Relaxed structures: Ba3Nb2O8

Biaxial strain was applied to Ba3Nb2O8 in the (10-10) plane. Positive strain is tensile. The atoms and the rest of the lattice relaxed, so that the only stress is the imposed one.

Ba3Nb2O8 (R-3m), relaxed in LDA (SIESTA):
{"group": "R-3m", "cell": {"a": 5.89, "c": 21.219}, "sites": [["Ba", "3a", 0, 0, 0], ["Ba", "6c", 0, 0, 0.2005], ["Nb", "6c", 0, 0, 0.4063], ["O", "6c", 0, 0, 0.3198], ["O", "18h", 0.0072, 0.5036, 0.769]]}

Ba3Nb2O8 (R-3m), -1% biaxial strain in the (10-10) plane, relaxed in r2SCAN (our DFT code) (doubtful: two programs disagree under PBEsol):
{"group": "C2/m", "cell": {"a": 10.618, "b": 6.001, "c": 7.899, "beta": 116.83}, "sites": [["Ba", "2a", 0, 0, 0], ["Ba", "4i", 0.1995, 0, 0.5966], ["Nb", "4i", 0.0949, 0.5, 0.7825], ["O", "4i", 0.1793, 0.5, 0.0423], ["O", "4i", 0.2316, 0.5, 0.6971], ["O", "8j", 0.0171, 0.2489, 0.3044]]}

Ba3Nb2O8 (R-3m), -1% biaxial strain in the (10-10) plane, relaxed in PBEsol (our DFT code) (doubtful: two programs disagree under PBEsol):
{"group": "C2/m", "cell": {"a": 10.531, "b": 5.95, "c": 7.832, "beta": 116.87}, "sites": [["Ba", "2a", 0, 0, 0], ["Ba", "4i", 0.1995, 0, 0.596], ["Nb", "4i", 0.0949, 0.5, 0.7822], ["O", "4i", 0.1799, 0.5, 0.044], ["O", "4i", 0.2327, 0.5, 0.6964], ["O", "8j", 0.018, 0.247, 0.3049]]}

Ba3Nb2O8 (R-3m), -1% biaxial strain in the (10-10) plane, relaxed in r2SCAN+rVV10 (our DFT code):
{"group": "C2/m", "cell": {"a": 10.526, "b": 5.949, "c": 7.887, "beta": 116.68}, "sites": [["Ba", "2a", 0, 0, 0], ["Ba", "4i", 0.2001, 0, 0.5975], ["Nb", "4i", 0.095, 0.5, 0.7824], ["O", "4i", 0.1796, 0.5, 0.0426], ["O", "4i", 0.2323, 0.5, 0.6961], ["O", "8j", 0.018, 0.2476, 0.3052]]}

Ba3Nb2O8 (R-3m), -1% biaxial strain in the (10-10) plane, relaxed in LDA (SIESTA):
{"group": "C2/m", "cell": {"a": 10.324, "b": 5.831, "c": 7.818, "beta": 116.41}, "sites": [["Ba", "2a", 0, 0, 0], ["Ba", "4i", 0.2018, 0, 0.6006], ["Nb", "4i", 0.0942, 0.5, 0.78], ["O", "4i", 0.1791, 0.5, 0.0414], ["O", "4i", 0.2343, 0.5, 0.6933], ["O", "8j", 0.0205, 0.2434, 0.3079]]}

Ba3Nb2O8 (R-3m), -2% biaxial strain in the (10-10) plane, relaxed in r2SCAN (our DFT code) (doubtful: two programs disagree under PBEsol):
{"group": "C2/m", "cell": {"a": 10.74, "b": 5.941, "c": 7.861, "beta": 117.44}, "sites": [["Ba", "2a", 0, 0, 0], ["Ba", "4i", 0.1998, 0, 0.5954], ["Nb", "4i", 0.0957, 0.5, 0.7817], ["O", "4i", 0.1782, 0.5, 0.0435], ["O", "4i", 0.2317, 0.5, 0.6977], ["O", "8j", 0.0161, 0.2474, 0.3052]]}

Ba3Nb2O8 (R-3m), -2% biaxial strain in the (10-10) plane, relaxed in PBEsol (our DFT code) (doubtful: two programs disagree under PBEsol):
{"group": "C2/m", "cell": {"a": 10.658, "b": 5.89, "c": 7.791, "beta": 117.42}, "sites": [["Ba", "2a", 0, 0, 0], ["Ba", "4i", 0.1997, 0, 0.5948], ["Nb", "4i", 0.0956, 0.5, 0.7813], ["O", "4i", 0.1784, 0.5, 0.045], ["O", "4i", 0.233, 0.5, 0.6973], ["O", "8j", 0.0168, 0.2453, 0.3058]]}

Ba3Nb2O8 (R-3m), -2% biaxial strain in the (10-10) plane, relaxed in r2SCAN+rVV10 (our DFT code):
{"group": "C2/m", "cell": {"a": 10.649, "b": 5.889, "c": 7.854, "beta": 117.36}, "sites": [["Ba", "2a", 0, 0, 0], ["Ba", "4i", 0.2008, 0, 0.5964], ["Nb", "4i", 0.0957, 0.5, 0.7815], ["O", "4i", 0.1788, 0.5, 0.0436], ["O", "4i", 0.2323, 0.5, 0.6968], ["O", "8j", 0.0173, 0.2462, 0.306]]}

Ba3Nb2O8 (R-3m), -2% biaxial strain in the (10-10) plane, relaxed in LDA (SIESTA):
{"group": "C2/m", "cell": {"a": 10.456, "b": 5.772, "c": 7.787, "beta": 117.12}, "sites": [["Ba", "2a", 0, 0, 0], ["Ba", "4i", 0.2029, 0, 0.5996], ["Nb", "4i", 0.095, 0.5, 0.779], ["O", "4i", 0.1777, 0.5, 0.0422], ["O", "4i", 0.2344, 0.5, 0.6943], ["O", "8j", 0.0198, 0.242, 0.3089]]}

Ba3Nb2O8 (R-3m), -3% biaxial strain in the (10-10) plane, relaxed in r2SCAN (our DFT code) (doubtful: two programs disagree under PBEsol):
{"group": "C2/m", "cell": {"a": 10.875, "b": 5.88, "c": 7.817, "beta": 117.97}, "sites": [["Ba", "2a", 0, 0, 0], ["Ba", "4i", 0.1997, 0, 0.594], ["Nb", "4i", 0.0967, 0.5, 0.7809], ["O", "4i", 0.1768, 0.5, 0.0446], ["O", "4i", 0.2322, 0.5, 0.6987], ["O", "8j", 0.0146, 0.2457, 0.3061]]}

Ba3Nb2O8 (R-3m), -3% biaxial strain in the (10-10) plane, relaxed in PBEsol (our DFT code) (doubtful: two programs disagree under PBEsol):
{"group": "C2/m", "cell": {"a": 10.8, "b": 5.83, "c": 7.73, "beta": 117.71}, "sites": [["Ba", "2a", 0, 0, 0], ["Ba", "4i", 0.1985, 0, 0.5932], ["Nb", "4i", 0.0969, 0.5, 0.7806], ["O", "4i", 0.1754, 0.5, 0.0462], ["O", "4i", 0.2342, 0.5, 0.6988], ["O", "8j", 0.014, 0.2431, 0.3068]]}

Ba3Nb2O8 (R-3m), -3% biaxial strain in the (10-10) plane, relaxed in r2SCAN+rVV10 (our DFT code):
{"group": "C2/m", "cell": {"a": 10.78, "b": 5.829, "c": 7.817, "beta": 118.0}, "sites": [["Ba", "2a", 0, 0, 0], ["Ba", "4i", 0.2015, 0, 0.5953], ["Nb", "4i", 0.0966, 0.5, 0.7807], ["O", "4i", 0.1779, 0.5, 0.0446], ["O", "4i", 0.2326, 0.5, 0.6976], ["O", "8j", 0.0162, 0.2448, 0.3068]]}

Ba3Nb2O8 (R-3m), -3% biaxial strain in the (10-10) plane, relaxed in LDA (SIESTA):
{"group": "C2/m", "cell": {"a": 10.592, "b": 5.713, "c": 7.751, "beta": 117.78}, "sites": [["Ba", "2a", 0, 0, 0], ["Ba", "4i", 0.2043, 0, 0.5989], ["Nb", "4i", 0.0957, 0.5, 0.7778], ["O", "4i", 0.1758, 0.5, 0.0427], ["O", "4i", 0.2348, 0.5, 0.6955], ["O", "8j", 0.019, 0.2407, 0.3101]]}

Ba3Nb2O8 (R-3m), -3% biaxial strain in the (10-10) plane, other dimensions held, relaxed in r2SCAN (our DFT code) (doubtful: two programs disagree under PBEsol):
{"group": "C2/m", "cell": {"a": 10.5, "b": 5.88, "c": 7.742, "beta": 116.87}, "sites": [["Ba", "2a", 0, 0, 0], ["Ba", "4i", 0.2, 0, 0.5964], ["Nb", "4i", 0.0949, 0.5, 0.7807], ["O", "4i", 0.1782, 0.5, 0.0445], ["O", "4i", 0.2337, 0.5, 0.6961], ["O", "8j", 0.0178, 0.2454, 0.3069]]}

Ba3Nb2O8 (R-3m), -3% biaxial strain in the (10-10) plane, other dimensions held, relaxed in PBEsol (our DFT code) (doubtful: two programs disagree under PBEsol):
{"group": "C2/m", "cell": {"a": 10.41, "b": 5.83, "c": 7.675, "beta": 116.88}, "sites": [["Ba", "2a", 0, 0, 0], ["Ba", "4i", 0.2002, 0, 0.5962], ["Nb", "4i", 0.0947, 0.5, 0.7802], ["O", "4i", 0.1784, 0.5, 0.0458], ["O", "4i", 0.235, 0.5, 0.6957], ["O", "8j", 0.0187, 0.2433, 0.3075]]}

Ba3Nb2O8 (R-3m), -3% biaxial strain in the (10-10) plane, other dimensions held, relaxed in r2SCAN+rVV10 (our DFT code):
{"group": "C2/m", "cell": {"a": 10.408, "b": 5.829, "c": 7.728, "beta": 116.68}, "sites": [["Ba", "2a", 0, 0, 0], ["Ba", "4i", 0.2007, 0, 0.5975], ["Nb", "4i", 0.0949, 0.5, 0.7807], ["O", "4i", 0.1781, 0.5, 0.0447], ["O", "4i", 0.2345, 0.5, 0.6955], ["O", "8j", 0.0186, 0.2441, 0.3077]]}

Ba3Nb2O8 (R-3m), -3% biaxial strain in the (10-10) plane, other dimensions held, relaxed in LDA (SIESTA):
{"group": "C2/m", "cell": {"a": 10.202, "b": 5.713, "c": 7.657, "beta": 116.37}, "sites": [["Ba", "2a", 0, 0, 0], ["Ba", "4i", 0.2026, 0, 0.6014], ["Nb", "4i", 0.094, 0.5, 0.778], ["O", "4i", 0.1764, 0.5, 0.043], ["O", "4i", 0.2369, 0.5, 0.6932], ["O", "8j", 0.0211, 0.2396, 0.3108]]}
